Relaxed structures: FeCoNi

In FeCoNi, every Ni atom was replaced by Mn, Pd or Pt. Each began in the structure of FeCoNi, and the atoms and the lattice relaxed within its symmetry.

FeCoNi (Pnma), spin-polarized, relaxed in r2SCAN:
{"group": "Pnma", "cell": {"a": 4.404, "b": 4.033, "c": 7.45}, "sites": [["Co", "4c", 0.171, 0.25, 0.1717], ["Fe", "4c", 0.1432, 0.25, 0.8412], ["Ni", "4c", 0.1544, 0.25, 0.4999]]}

FeCoNi (Pnma), spin-polarized, relaxed in HSE06 (doubtful):
{"group": "Pnma", "cell": {"a": 4.607, "b": 4.219, "c": 7.481}, "sites": [["Co", "4c", 0.1516, 0.25, 0.195], ["Fe", "4c", 0.1357, 0.25, 0.8587], ["Ni", "4c", 0.1324, 0.25, 0.5093]]}

FeCoMn (Pnma), relaxed in HSE06:
{"group": "Pnma", "cell": {"a": 4.221, "b": 3.834, "c": 7.253}, "sites": [["Co", "4c", 0.1627, 0.25, 0.168], ["Fe", "4c", 0.1637, 0.25, 0.8306], ["Mn", "4c", 0.1625, 0.25, 0.4995]]}

FeCoPt (Pnma), spin-polarized, relaxed in r2SCAN:
{"group": "Pnma", "cell": {"a": 4.618, "b": 4.24, "c": 7.917}, "sites": [["Co", "4c", 0.1674, 0.25, 0.1714], ["Fe", "4c", 0.155, 0.25, 0.8328], ["Pt", "4c", 0.1754, 0.25, 0.499]]}

FeCoPt (Pnma), held on the lattice of FeCoNi, spin-polarized, relaxed in PBEsol:
{"group": "Pnma", "cell": {"a": 4.289, "b": 3.989, "c": 7.46}, "sites": [["Co", "4c", 0.1663, 0.25, 0.1742], ["Fe", "4c", 0.1648, 0.25, 0.8283], ["Pt", "4c", 0.1822, 0.25, 0.4997]]}

FeCoPt (Pnma), held on the lattice of FeCoNi, spin-polarized, relaxed in r2SCAN (doubtful):
{"group": "Pnma", "cell": {"a": 4.405, "b": 4.033, "c": 7.449}, "sites": [["Co", "4c", 0.1668, 0.25, 0.1711], ["Fe", "4c", 0.1584, 0.25, 0.8315], ["Pt", "4c", 0.1762, 0.25, 0.4993]]}

FeCoPt (Pnma), held on the lattice of FeCoNi, spin-polarized, relaxed in HSE06 (doubtful):
{"group": "Pnma", "cell": {"a": 4.61, "b": 4.217, "c": 7.478}, "sites": [["Co", "4c", 0.1709, 0.25, 0.1651], ["Fe", "4c", 0.1507, 0.25, 0.8352], ["Pt", "4c", 0.1703, 0.25, 0.4977]]}
